Crystal record: Ag4CdN2 (R-3m)

This crystal was built from Li4ZnN2 (R-3m) by replacing Zn by Cd, then replacing Li by Ag.

Method
We optimised the atoms and lattice with plane-wave r2SCAN in our DFT code, keeping the symmetry. We then ran the hybrid HSE06 (VASP) on the result. For comparison we relaxed it with PBEsol (VASP) and the machine-learned potential PET-OMAD-S.

Computing times, on virtual CPUs of a shared Intel Xeon server
Method | k-points | One run
r2SCAN (our DFT code) | 11×11×11 | 3.2 min on 2 CPUs
r2SCAN (VASP) | 11×11×11 | not given
PBEsol (VASP) | 11×11×11 | not given
r2SCAN+D4 (VASP) | 11×11×11 | not given
rMS-RPBEl (VASP) | 11×11×11 | not given
HSE06 (VASP) | 10×10×10 | not given
PET-OMAD-S | n/a | under 1 s on 1 CPU
One run is the wall time to compute the 7-atom cell from scratch, at fixed geometry with those k-points, plus any analysis of its bands, orbitals and charges, which differs between methods. HSE06 (VASP) takes its exact exchange from every second k-point along each axis.

A machine-learned potential finds that this structure, once disturbed, distorts and gains at least 174 meV per atom. HSE06 tends to make a metal's bands too wide and its moments too large, so a GGA is often nearer to measurement. The density of states is a broadened average over interpolated bands, and can be 20% or more from the value at the Fermi level itself.

Structure
The crystal is trigonal, R-3m (No. 166, hexagonal axes), with a = 4.197 Å, c = 23.082 Å. Its sites are Ag 6c (0, 0, 0.1947), 6c (0, 0, 0.4141); N 6c (0, 0, 0.0903); Cd 3a (0, 0, 0).

Stability
At 0 K, PET-OMAD-S finds it unstable, with imaginary vibration at the zone centre (down to 130i cm⁻¹). In r2SCAN it is unstable against its elements.

Properties
Property | Method and value
Formation energy (eV/atom) | r2SCAN gives 0.877, PBEsol gives 0.889, PET-OMAD-S gives 0.895
Volume per atom (Å³) | r2SCAN gives 16.77, PBEsol gives 16.30, PET-OMAD-S gives 16.22
Density of states at E_F (states/eV per atom) | r2SCAN gives 0.25, HSE06 gives 0.13, PBEsol gives 0.32

It has no band gap in r2SCAN, and the states at the Fermi level are mainly N p and Ag d. It has none in HSE06 either.